Relaxed structures: AgO

The amount of B in strained AgO was varied, by putting it in place of one O atom in cells of 40, 16 and 8 atoms. In each cell the atoms and the lattice normal to the strained plane relaxed.

AgO (P42/mmc), under -0.8% of biaxial strain in the (001) plane, relaxed in PBEsol (VASP):
{"group": "P4_2/mmc", "cell": {"a": 3.201, "c": 5.524}, "sites": [["Ag", "2d", 0, 0.5, 0.5], ["O", "2e", 0, 0, 0.25]]}

AgO (P42/mmc), under -0.8% of biaxial strain in the (001) plane, relaxed in PBE (Quantum ESPRESSO):
{"group": "P4_2/mmc", "cell": {"a": 3.201, "c": 5.714}, "sites": [["Ag", "2d", 0, 0.5, 0.5], ["O", "2e", 0, 0, 0.25]]}

AgO (P42/mmc), under -0.8% of biaxial strain in the (001) plane, relaxed in r2SCAN (VASP):
{"group": "P4_2/mmc", "cell": {"a": 3.201, "c": 5.607}, "sites": [["Ag", "2d", 0, 0.5, 0.5], ["O", "2e", 0, 0, 0.25]]}

AgO (P42/mmc), under -0.8% of biaxial strain in the (001) plane, relaxed in PBE+D3(BJ) (CP2K):
{"group": "P4_2/mmc", "cell": {"a": 3.201, "c": 5.686}, "sites": [["Ag", "2d", 0, 0.5, 0.5], ["O", "2e", 0, 0, 0.25]]}

B substituting for O in AgO (P42/mmc), under -0.8% of biaxial strain in the (001) plane, 5% B, relaxed in PBEsol (VASP):
{"group": "I-4", "cell": {"a": 10.122, "c": 11.057}, "sites": [["Ag", "8g", 0.0508, 0.3501, 0.1239], ["Ag", "8g", 0.051, 0.3513, 0.6281], ["Ag", "8g", 0.0519, 0.8483, 0.8746], ["Ag", "8g", 0.052, 0.8505, 0.3753], ["Ag", "8g", 0.2472, 0.7496, 0.6256], ["B", "2d", 0, 0.5, 0.75], ["O", "2c", 0, 0.5, 0.25], ["O", "4f", 0, 0.5, 0.504], ["O", "8g", 0.0987, 0.2007, 0.2511], ["O", "8g", 0.1004, 0.1998, 0.998], ["O", "8g", 0.1008, 0.2016, 0.7504], ["O", "8g", 0.1022, 0.1957, 0.4958]]}

B substituting for O in AgO (P42/mmc), under -0.8% of biaxial strain in the (001) plane, 5% B, relaxed in PBE+D3(BJ) (CP2K):
{"group": "I-4", "cell": {"a": 10.122, "c": 11.372}, "sites": [["Ag", "8g", 0.0504, 0.3527, 0.6279], ["Ag", "8g", 0.0504, 0.3494, 0.1245], ["Ag", "8g", 0.0519, 0.8485, 0.8746], ["Ag", "8g", 0.0529, 0.8507, 0.3755], ["Ag", "8g", 0.247, 0.7499, 0.6253], ["B", "2d", 0, 0.5, 0.75], ["O", "2c", 0, 0.5, 0.25], ["O", "4f", 0, 0.5, 0.5016], ["O", "8g", 0.0983, 0.2, 0.2515], ["O", "8g", 0.1004, 0.1997, 0.9982], ["O", "8g", 0.1006, 0.2027, 0.7505], ["O", "8g", 0.1011, 0.1973, 0.4965]]}

B substituting for O in AgO (P42/mmc), under -0.8% of biaxial strain in the (001) plane, 12.5% B, relaxed in PBEsol (VASP):
{"group": "I-4m2", "cell": {"a": 6.401, "c": 11.045}, "sites": [["Ag", "8i", 0, 0.2488, 0.8701], ["Ag", "8i", 0, 0.2524, 0.3773], ["B", "2d", 0, 0.5, 0.75], ["O", "2a", 0, 0, 0], ["O", "2b", 0, 0, 0.5], ["O", "2c", 0, 0.5, 0.25], ["O", "4e", 0, 0, 0.2518], ["O", "4f", 0, 0.5, 0.5075]]}

B substituting for O in AgO (P42/mmc), under -0.8% of biaxial strain in the (001) plane, 12.5% B, relaxed in PBE+D3(BJ) (CP2K):
{"group": "I-4m2", "cell": {"a": 6.401, "c": 11.343}, "sites": [["Ag", "8i", 0, 0.2499, 0.8705], ["Ag", "8i", 0, 0.2522, 0.3771], ["B", "2d", 0, 0.5, 0.75], ["O", "2a", 0, 0, 0], ["O", "2b", 0, 0, 0.5], ["O", "2c", 0, 0.5, 0.25], ["O", "4e", 0, 0, 0.2519], ["O", "4f", 0, 0.5, 0.5056]]}

B substituting for O in AgO (P42/mmc), under -0.8% of biaxial strain in the (001) plane, 25% B, relaxed in PBEsol (VASP):
{"group": "I-42m", "cell": {"a": 4.527, "c": 11.055}, "sites": [["Ag", "8i", 0.2497, 0.2497, 0.1227], ["B", "2a", 0, 0, 0], ["O", "2b", 0, 0, 0.5], ["O", "4e", 0, 0, 0.2419]]}

B substituting for O in AgO (P42/mmc), under -0.8% of biaxial strain in the (001) plane, 25% B, relaxed in PBE (Quantum ESPRESSO):
{"group": "I-42m", "cell": {"a": 4.527, "c": 11.41}, "sites": [["Ag", "8i", 0.248, 0.248, 0.1225], ["B", "2a", 0, 0, 0], ["O", "2b", 0, 0, 0.5], ["O", "4e", 0, 0, 0.2433]]}

B substituting for O in AgO (P42/mmc), under -0.8% of biaxial strain in the (001) plane, 25% B, relaxed in r2SCAN (VASP):
{"group": "I-42m", "cell": {"a": 4.527, "c": 11.236}, "sites": [["Ag", "8i", 0.2497, 0.2497, 0.1228], ["B", "2a", 0, 0, 0], ["O", "2b", 0, 0, 0.5], ["O", "4e", 0, 0, 0.2418]]}

B substituting for O in AgO (P42/mmc), under -0.8% of biaxial strain in the (001) plane, 25% B, relaxed in PBE+D3(BJ) (CP2K):
{"group": "I-42m", "cell": {"a": 4.527, "c": 11.321}, "sites": [["Ag", "8i", 0.2478, 0.2478, 0.1228], ["B", "2a", 0, 0, 0], ["O", "2b", 0, 0, 0.5], ["O", "4e", 0, 0, 0.2444]]}
